Relaxed structures: GeSiN2O

In GeSiN2O, a fraction x of the Ge atoms was replaced by Ti. Every composition used one cell of 10 atoms with 2 of these sites, and the atoms and the lattice relaxed.

TiGeSi2N4O2 (P1), relaxed in PBEsol (VASP):
10
Lattice="2.819 -4.6438 0.0328 2.814 4.6407 0.0456 0.0691 0.007 5.079" pbc="T T T"
N 3.617 -2.794 0.581
N 3.583 2.791 0.556
O 4.186 -0.064 1.31
Ti 1.951 -3.013 1.448
Ge 1.985 2.938 1.416
N 2.289 -2.429 3.24
N 2.287 2.479 3.18
O 1.057 0.038 3.544
Si 3.754 3.079 3.946
Si 3.766 -3.009 3.953
